Relaxed structures: MgZrO3

Films of MgZrO3 were cut with (0001) or (10-11) faces. Each has the bulk's composition, and bare surfaces. Indices refer to the conventional cell of the ordered crystal (R-3). On the hexagonal axes of the simpler crystal in which Mg and Zr aren't told apart, (0001) is of the type {0001}. The in-plane lattice was held at the bulk's, and all atoms relaxed.

MgZrO3 (R-3), relaxed in r2SCAN+D3(BJ)-ATM:
{"group": "R-3", "cell": {"a": 5.324, "c": 14.074}, "sites": [["Mg", "6c", 0, 0, 0.1456], ["O", "18f", 0.0028, 0.7018, 0.2509], ["Zr", "6c", 0, 0, 0.359]]}

The (0001) surface of MgZrO3 (R-3), 9.4 Å film, relaxed in HSE06:
20
Lattice="5.3277 0 0 -2.6639 4.6139 0 0 0 21.6757" pbc="T T F"
Mg 0 0 6.858
O 3.502 0.056 7.289
O 0.961 1.554 7.289
O 3.529 3.005 7.289
Zr 0 3.076 8.043
Mg 2.664 1.538 8.369
O -0.767 1.698 9.678
O 1.577 3.101 9.678
O -0.81 4.43 9.678
Zr 0 0 10.451
Zr 0 3.076 11.224
O 0.767 1.378 11.998
O -1.854 3.26 11.998
O 1.087 4.589 11.998
Mg 2.664 1.538 13.306
Zr 0 0 13.633
O 1.799 0.071 14.387
O 4.366 1.522 14.387
O 1.826 3.02 14.387
Mg 0 3.076 14.818

The (0001) surface of MgZrO3 (R-3), 9.4 Å film, relaxed in PBEsol:
20
Lattice="5.3286 0 0 -2.6643 4.6147 0 0 0 21.6757" pbc="T T F"
Mg 0 0 6.872
O 3.495 0.064 7.297
O 0.972 1.556 7.297
O 3.526 2.995 7.297
Zr 0 3.076 8.049
Mg 2.664 1.538 8.412
O -0.779 1.703 9.685
O 1.579 3.089 9.685
O -0.8 4.438 9.685
Zr 0 0 10.448
Zr 0 3.076 11.228
O 0.779 1.374 11.991
O -1.864 3.254 11.991
O 1.085 4.602 11.991
Mg 2.664 1.538 13.264
Zr 0 0 13.626
O 1.803 0.082 14.379
O 4.357 1.521 14.379
O 1.834 3.013 14.379
Mg 0 3.076 14.803

The (0001) surface of MgZrO3 (R-3), 9.4 Å film, relaxed in r2SCAN:
20
Lattice="5.3352 0 0 -2.6676 4.6204 0 0 0 21.6757" pbc="T T F"
Mg 0 0 6.846
O 3.51 0.065 7.29
O 0.969 1.548 7.29
O 3.524 3.007 7.29
Zr 0 3.08 8.036
Mg 2.668 1.54 8.396
O -0.785 1.703 9.677
O 1.585 3.089 9.677
O -0.8 4.449 9.677
Zr 0 0 10.438
Zr 0 3.08 11.237
O 0.785 1.377 11.998
O -1.868 3.252 11.998
O 1.082 4.612 11.998
Mg 2.668 1.54 13.28
Zr 0 0 13.64
O 1.811 0.073 14.386
O 4.366 1.532 14.386
O 1.826 3.015 14.386
Mg 0 3.08 14.83

The (0001) surface of MgZrO3 (R-3), 9.4 Å film, relaxed in r2SCAN+D3(BJ)-ATM:
20
Lattice="5.3237 0 0 -2.6618 4.6105 0 0 0 21.6757" pbc="T T F"
Mg 0 0 6.848
O 3.503 0.068 7.299
O 0.97 1.543 7.299
O 3.513 2.999 7.299
Zr 0 3.074 8.043
Mg 2.662 1.537 8.413
O -0.791 1.703 9.682
O 1.582 3.074 9.682
O -0.792 4.444 9.682
Zr 0 0 10.435
Zr 0 3.074 11.241
O 0.791 1.371 11.993
O -1.87 3.24 11.993
O 1.079 4.61 11.993
Mg 2.662 1.537 13.262
Zr 0 0 13.633
O 1.811 0.074 14.377
O 4.354 1.531 14.377
O 1.821 3.005 14.377
Mg 0 3.074 14.828

The (10-11) surface of MgZrO3 (R-3), 8.8 Å film, relaxed in HSE06:
20
Lattice="5.6203 0.0058 0 -2.5301 4.6886 0 0 0 21.3321" pbc="T T F"
O 0.266 1.998 6.617
Mg 1.651 0.848 7.272
O 3.574 0.285 7.478
Zr 4.418 2.124 7.776
O -1.755 4.05 8.118
O 2.164 2.049 8.791
Zr 1.949 3.994 9.053
O -0.532 1.419 9.502
Mg 1.382 0.747 10.181
O 0.443 4.141 10.461
O 3.201 3.88 10.871
Mg -0.828 2.578 11.151
O 1.085 1.907 11.83
Zr 1.695 4.026 12.279
O 4.01 1.282 12.541
O -0.221 3.965 13.214
Zr 1.756 1.207 13.556
O 2.6 3.046 13.854
Mg -1.097 2.478 14.06
O 0.288 1.328 14.715

The (10-11) surface of MgZrO3 (R-3), 8.8 Å film, relaxed in PBEsol:
20
Lattice="5.6104 0 0 -2.5305 4.6894 0 0 0 21.3321" pbc="T T F"
O 0.261 2.051 6.633
Mg 1.655 0.879 7.247
O 3.585 0.308 7.468
Zr 4.407 2.159 7.819
O -1.731 4.104 8.17
O 2.184 2.067 8.775
Zr 1.928 4.013 9.049
O -0.534 1.432 9.527
Mg 1.379 0.734 10.14
O 0.44 4.14 10.459
O 3.189 3.873 10.873
Mg -0.83 2.59 11.192
O 1.083 1.892 11.805
Zr 1.701 4.001 12.283
O 3.976 1.257 12.557
O -0.25 3.909 13.162
Zr 1.753 1.165 13.513
O 2.575 3.016 13.864
Mg -1.105 2.445 14.085
O 0.288 1.273 14.699

The (10-11) surface of MgZrO3 (R-3), 8.8 Å film, relaxed in r2SCAN:
20
Lattice="5.626 0.0047 0 -2.5336 4.6952 0 0 0 21.3321" pbc="T T F"
O 0.284 2.035 6.627
Mg 1.668 0.867 7.259
O 3.591 0.301 7.459
Zr 4.43 2.151 7.792
O -1.738 4.092 8.144
O 2.18 2.057 8.786
Zr 1.94 4.008 9.047
O -0.534 1.432 9.519
Mg 1.378 0.739 10.158
O 0.438 4.148 10.456
O 3.208 3.882 10.876
Mg -0.824 2.591 11.174
O 1.087 1.898 11.814
Zr 1.706 4.022 12.285
O 4 1.277 12.546
O -0.242 3.934 13.188
Zr 1.75 1.183 13.54
O 2.589 3.033 13.873
Mg -1.114 2.463 14.073
O 0.269 1.295 14.705

The (10-11) surface of MgZrO3 (R-3), 8.8 Å film, relaxed in r2SCAN+D3(BJ)-ATM:
20
Lattice="5.6095 0.0023 0 -2.5282 4.6851 0 0 0 21.3321" pbc="T T F"
O 0.292 2.045 6.634
Mg 1.669 0.87 7.261
O 3.587 0.303 7.456
Zr 4.42 2.152 7.799
O -1.727 4.093 8.157
O 2.182 2.052 8.791
Zr 1.931 4.001 9.049
O -0.531 1.431 9.524
Mg 1.375 0.735 10.154
O 0.434 4.139 10.455
O 3.198 3.871 10.877
Mg -0.824 2.586 11.178
O 1.082 1.89 11.808
Zr 1.701 4.009 12.283
O 3.978 1.272 12.541
O -0.25 3.914 13.175
Zr 1.74 1.172 13.533
O 2.573 3.021 13.876
Mg -1.119 2.452 14.071
O 0.258 1.277 14.698
